Crystal record: ScZrRuPt (F-43m)

ScZrRuPt was derived from ScZrRuIr (F-43m) by replacing Ir by Pt.

The geometry is from r2SCAN (our DFT code, 500 eV cutoff) under symmetry constraints. Single-point runs followed with RPA@r2SCAN (VASP). Values from the hybrid HSE06 (our DFT code) and PBEsol (VASP) follow a separate relaxation.

Computing times, on virtual CPUs of a shared AMD EPYC server
Method | k-points | One run
r2SCAN (our DFT code) | 10×10×10 | 28 s on 1 CPU
r2SCAN (VASP) | 10×10×10 | not given
PBEsol (VASP) | 10×10×10 | not given
r2SCAN+SOC (VASP) | 10×10×10 | not given
MS-B86bl (VASP) | 10×10×10 | not given
r2SCAN+rVV10 (our DFT code) | 10×10×10 | 18 s on 1 CPU
HSE06 (our DFT code) | 8×8×8 | 31 s on 4 CPUs
RPA@r2SCAN (VASP) | n/a | not given
PBEsol+DMFT (w2dynamics) | 16×16×16 | not given
One run is the wall time to compute the 4-atom cell from scratch, at fixed geometry with those k-points, plus any analysis of its bands, orbitals and charges, which differs between methods. The RPA's time for a cell covers about twenty starts of its program, on the primitive cell and several k-meshes, which count as one run. DMFT's k-points and times are for primitive cells, which can have fewer atoms, and one run covers its bands and all the iterations of its loop.

The RPA's numerical error is about 5 meV per atom in a crystal with a clear gap and 15 in one without, or at times three times that, so it doesn't resolve smaller differences. The Fermi velocity is from interpolated bands, which at times puts it 10 to 20% too low. HSE06 tends to make a metal's bands too wide and its moments too large, so a GGA is often nearer to measurement. The density of states is a broadened average over interpolated bands, and can be 20% or more from the value at the Fermi level itself.

Cubic, F-43m (No. 216), with a = 6.540 Å
Sc 4a (0, 0, 0)
Zr 4b (0, 0, 1/2)
Ru 4c (1/4, 1/4, 1/4)
Pt 4d (1/4, 1/4, 3/4)

At 0 K, r2SCAN finds no imaginary vibration at the zone centre, though LDA in our DFT code finds almost no stiffness against one strain.

Property | Method and value
Formation energy (eV/atom) | r2SCAN gives −0.918, HSE06 gives −1.000, PBEsol gives −0.827, RPA@r2SCAN gives −0.857
Volume per atom (Å³) | r2SCAN gives 17.48, HSE06 gives 17.39, PBEsol gives 17.07
Density of states at E_F (states/eV per atom) | r2SCAN gives 0.70, HSE06 gives 0.61, PBEsol gives 0.74
Highest phonon at Γ (cm⁻¹) | r2SCAN gives 244, HSE06 gives 249, PBEsol gives 247
Mean Fermi velocity (10⁵ m/s) | r2SCAN gives 4.6, HSE06 gives 4.9, PBEsol gives 4.5

It has no band gap in r2SCAN. It has none in HSE06 either. Dynamical mean-field theory (PBEsol+DMFT in w2dynamics; U = 4.7 eV and J = 0.62 eV on Ru d) describes the paramagnet at 600 K. Such results depend on U and J. The paramagnet is a Fermi liquid. It has a mass enhancement of 1.1 and no large unscreened d moment.